Relaxed structures: Mn2O3

Biaxial strain was applied to Mn2O3 in the (0001) plane. Positive strain is tensile. The atoms and the rest of the lattice relaxed, so that the only stress is the imposed one.

Mn2O3 (R-3), spin-polarized, relaxed in r2SCAN:
{"group": "R-3", "cell": {"a": 10.372, "c": 25.467}, "sites": [["Mn", "3a", 0, 0, 0], ["Mn", "3b", 0, 0, 0.5], ["Mn", "6c", 0, 0, 0.1211], ["Mn", "6c", 0, 0, 0.2362], ["Mn", "6c", 0, 0, 0.3768], ["Mn", "9d", 0, 0.5, 0.5], ["Mn", "9e", 0, 0.5, 0], ["Mn", "18f", 0.0017, 0.4999, 0.8744], ["Mn", "18f", 0.0031, 0.5054, 0.2515], ["Mn", "18f", 0.0048, 0.5025, 0.3741], ["O", "18f", 0.0145, 0.8553, 0.4222], ["O", "18f", 0.0152, 0.8558, 0.1674], ["O", "18f", 0.0159, 0.8538, 0.9226], ["O", "18f", 0.0168, 0.8511, 0.6641], ["O", "18f", 0.0418, 0.771, 0.5223], ["O", "18f", 0.0431, 0.7718, 0.0219], ["O", "18f", 0.0442, 0.7846, 0.7717], ["O", "18f", 0.0449, 0.7855, 0.2716]]}

Mn2O3 (R-3), spin-polarized, relaxed in PBEsol:
{"group": "R-3", "cell": {"a": 10.302, "c": 25.29}, "sites": [["Mn", "3a", 0, 0, 0], ["Mn", "3b", 0, 0, 0.5], ["Mn", "6c", 0, 0, 0.121], ["Mn", "6c", 0, 0, 0.236], ["Mn", "6c", 0, 0, 0.3771], ["Mn", "9d", 0, 0.5, 0.5], ["Mn", "9e", 0, 0.5, 0], ["Mn", "18f", 0.0018, 0.5019, 0.8744], ["Mn", "18f", 0.0035, 0.4973, 0.2517], ["Mn", "18f", 0.0049, 0.5024, 0.3741], ["O", "18f", 0.0147, 0.1588, 0.4226], ["O", "18f", 0.0156, 0.1593, 0.1674], ["O", "18f", 0.0161, 0.1618, 0.9228], ["O", "18f", 0.0173, 0.1657, 0.6639], ["O", "18f", 0.0418, 0.2712, 0.5221], ["O", "18f", 0.0427, 0.2712, 0.0218], ["O", "18f", 0.0441, 0.2589, 0.7714], ["O", "18f", 0.0448, 0.2589, 0.2714]]}

Mn2O3 (R-3), -1% biaxial strain in the (0001) plane, spin-polarized, relaxed in r2SCAN:
{"group": "R-3", "cell": {"a": 10.262, "c": 25.728}, "sites": [["Mn", "3a", 0, 0, 0], ["Mn", "3b", 0, 0, 0.5], ["Mn", "6c", 0, 0, 0.1207], ["Mn", "6c", 0, 0, 0.2356], ["Mn", "6c", 0, 0, 0.3776], ["Mn", "9d", 0, 0.5, 0.5], ["Mn", "9e", 0, 0.5, 0], ["Mn", "18f", 0.0024, 0.5021, 0.8742], ["Mn", "18f", 0.0031, 0.4976, 0.2516], ["Mn", "18f", 0.0058, 0.5029, 0.374], ["O", "18f", 0.015, 0.1587, 0.4228], ["O", "18f", 0.0157, 0.159, 0.167], ["O", "18f", 0.0162, 0.1616, 0.9231], ["O", "18f", 0.0174, 0.1653, 0.6631], ["O", "18f", 0.042, 0.2723, 0.5225], ["O", "18f", 0.0426, 0.2726, 0.022], ["O", "18f", 0.0446, 0.2593, 0.7718], ["O", "18f", 0.0454, 0.2581, 0.2716]]}

Mn2O3 (R-3), -1% biaxial strain in the (0001) plane, spin-polarized, relaxed in PBEsol:
{"group": "R-3", "cell": {"a": 10.198, "c": 25.378}, "sites": [["Mn", "3a", 0, 0, 0], ["Mn", "3b", 0, 0, 0.5], ["Mn", "6c", 0, 0, 0.1208], ["Mn", "6c", 0, 0, 0.236], ["Mn", "6c", 0, 0, 0.3776], ["Mn", "9d", 0, 0.5, 0.5], ["Mn", "9e", 0, 0.5, 0], ["Mn", "18f", 0.002, 0.5002, 0.8744], ["Mn", "18f", 0.0041, 0.5072, 0.252], ["Mn", "18f", 0.0057, 0.5028, 0.3739], ["O", "18f", 0.0152, 0.8573, 0.4233], ["O", "18f", 0.017, 0.857, 0.1673], ["O", "18f", 0.0171, 0.855, 0.9234], ["O", "18f", 0.0182, 0.8529, 0.6632], ["O", "18f", 0.0418, 0.7696, 0.522], ["O", "18f", 0.0425, 0.7703, 0.0215], ["O", "18f", 0.0443, 0.7855, 0.7711], ["O", "18f", 0.0452, 0.788, 0.2712]]}

Mn2O3 (R-3), -2% biaxial strain in the (0001) plane, spin-polarized, relaxed in r2SCAN:
{"group": "R-3", "cell": {"a": 10.159, "c": 26.012}, "sites": [["Mn", "3a", 0, 0, 0], ["Mn", "3b", 0, 0, 0.5], ["Mn", "6c", 0, 0, 0.1207], ["Mn", "6c", 0, 0, 0.2352], ["Mn", "6c", 0, 0, 0.3779], ["Mn", "9d", 0, 0.5, 0.5], ["Mn", "9e", 0, 0.5, 0], ["Mn", "18f", 0.0024, 0.5019, 0.8742], ["Mn", "18f", 0.0029, 0.498, 0.2516], ["Mn", "18f", 0.0067, 0.5033, 0.3739], ["O", "18f", 0.0155, 0.1587, 0.4228], ["O", "18f", 0.0164, 0.1592, 0.1667], ["O", "18f", 0.0167, 0.1616, 0.9229], ["O", "18f", 0.0178, 0.165, 0.6624], ["O", "18f", 0.042, 0.2721, 0.0222], ["O", "18f", 0.0424, 0.2725, 0.5227], ["O", "18f", 0.0449, 0.2595, 0.7721], ["O", "18f", 0.0456, 0.2567, 0.2719]]}

Mn2O3 (R-3), -2% biaxial strain in the (0001) plane, spin-polarized, relaxed in PBEsol:
{"group": "R-3", "cell": {"a": 10.095, "c": 25.59}, "sites": [["Mn", "3a", 0, 0, 0], ["Mn", "3b", 0, 0, 0.5], ["Mn", "6c", 0, 0, 0.1209], ["Mn", "6c", 0, 0, 0.2363], ["Mn", "6c", 0, 0, 0.3779], ["Mn", "9d", 0, 0.5, 0.5], ["Mn", "9e", 0, 0.5, 0], ["Mn", "18f", 0.0021, 0.5019, 0.8742], ["Mn", "18f", 0.0041, 0.4969, 0.252], ["Mn", "18f", 0.0063, 0.5032, 0.3739], ["O", "18f", 0.016, 0.158, 0.4234], ["O", "18f", 0.0177, 0.1598, 0.1674], ["O", "18f", 0.018, 0.1621, 0.9234], ["O", "18f", 0.0188, 0.1649, 0.663], ["O", "18f", 0.0426, 0.2728, 0.5219], ["O", "18f", 0.0428, 0.2727, 0.0213], ["O", "18f", 0.0449, 0.2593, 0.7711], ["O", "18f", 0.0464, 0.2581, 0.2709]]}

Mn2O3 (R-3), -3% biaxial strain in the (0001) plane, spin-polarized, relaxed in r2SCAN:
{"group": "R-3", "cell": {"a": 10.055, "c": 26.302}, "sites": [["Mn", "3a", 0, 0, 0], ["Mn", "3b", 0, 0, 0.5], ["Mn", "6c", 0, 0, 0.1193], ["Mn", "6c", 0, 0, 0.2348], ["Mn", "6c", 0, 0, 0.3808], ["Mn", "9d", 0, 0.5, 0.5], ["Mn", "9e", 0, 0.5, 0], ["Mn", "18f", 0.0023, 0.5031, 0.2516], ["Mn", "18f", 0.005, 0.5021, 0.8737], ["Mn", "18f", 0.0106, 0.5055, 0.3735], ["O", "18f", 0.0157, 0.8581, 0.4256], ["O", "18f", 0.0159, 0.8558, 0.9248], ["O", "18f", 0.0165, 0.8585, 0.1655], ["O", "18f", 0.0183, 0.8528, 0.6583], ["O", "18f", 0.0404, 0.7633, 0.0224], ["O", "18f", 0.0423, 0.7641, 0.5236], ["O", "18f", 0.0461, 0.7857, 0.7726], ["O", "18f", 0.0466, 0.7986, 0.2723]]}

Mn2O3 (R-3), -3% biaxial strain in the (0001) plane, spin-polarized, relaxed in PBEsol:
{"group": "R-3", "cell": {"a": 9.992, "c": 25.197}, "sites": [["Mn", "3a", 0, 0, 0], ["Mn", "3b", 0, 0, 0.5], ["Mn", "6c", 0, 0, 0.1195], ["Mn", "6c", 0, 0, 0.2404], ["Mn", "6c", 0, 0, 0.3801], ["Mn", "9d", 0, 0.5, 0.5], ["Mn", "9e", 0, 0.5, 0], ["Mn", "18f", 0.002, 0.4994, 0.251], ["Mn", "18f", 0.0062, 0.5038, 0.8734], ["Mn", "18f", 0.008, 0.5047, 0.3732], ["O", "18f", 0.0163, 0.1586, 0.9272], ["O", "18f", 0.0164, 0.1575, 0.4278], ["O", "18f", 0.0178, 0.1587, 0.1644], ["O", "18f", 0.0205, 0.1663, 0.66], ["O", "18f", 0.0406, 0.2817, 0.0214], ["O", "18f", 0.0417, 0.2839, 0.5218], ["O", "18f", 0.0461, 0.2489, 0.2705], ["O", "18f", 0.0463, 0.2574, 0.7705]]}

Mn2O3 (R-3), -3% biaxial strain in the (0001) plane, other dimensions held, spin-polarized, relaxed in r2SCAN:
{"group": "R-3", "cell": {"a": 10.055, "c": 25.475}, "sites": [["Mn", "3a", 0, 0, 0], ["Mn", "3b", 0, 0, 0.5], ["Mn", "6c", 0, 0, 0.1202], ["Mn", "6c", 0, 0, 0.2385], ["Mn", "6c", 0, 0, 0.3795], ["Mn", "9d", 0, 0.5, 0.5], ["Mn", "9e", 0, 0.5, 0], ["Mn", "18f", 0.0021, 0.5028, 0.2513], ["Mn", "18f", 0.0044, 0.5015, 0.8738], ["Mn", "18f", 0.0076, 0.5036, 0.3736], ["O", "18f", 0.016, 0.8579, 0.425], ["O", "18f", 0.016, 0.8558, 0.9244], ["O", "18f", 0.0165, 0.8579, 0.1663], ["O", "18f", 0.0185, 0.8533, 0.6611], ["O", "18f", 0.041, 0.7655, 0.0218], ["O", "18f", 0.0422, 0.7654, 0.5227], ["O", "18f", 0.0455, 0.7848, 0.7715], ["O", "18f", 0.0458, 0.794, 0.2715]]}

Mn2O3 (R-3), -3% biaxial strain in the (0001) plane, other dimensions held, spin-polarized, relaxed in PBEsol:
{"group": "R-3", "cell": {"a": 9.992, "c": 25.289}, "sites": [["Mn", "3a", 0, 0, 0], ["Mn", "3b", 0, 0, 0.5], ["Mn", "6c", 0, 0, 0.1192], ["Mn", "6c", 0, 0, 0.2389], ["Mn", "6c", 0, 0, 0.3803], ["Mn", "9d", 0, 0.5, 0.5], ["Mn", "9e", 0, 0.5, 0], ["Mn", "18f", 0.0022, 0.4991, 0.2511], ["Mn", "18f", 0.0063, 0.5039, 0.8733], ["Mn", "18f", 0.0086, 0.505, 0.3732], ["O", "18f", 0.0161, 0.1572, 0.4282], ["O", "18f", 0.0164, 0.1585, 0.9276], ["O", "18f", 0.0178, 0.1585, 0.1641], ["O", "18f", 0.0206, 0.1664, 0.6596], ["O", "18f", 0.0407, 0.2829, 0.0215], ["O", "18f", 0.0419, 0.2851, 0.5219], ["O", "18f", 0.0466, 0.2492, 0.2705], ["O", "18f", 0.0467, 0.2568, 0.7705]]}
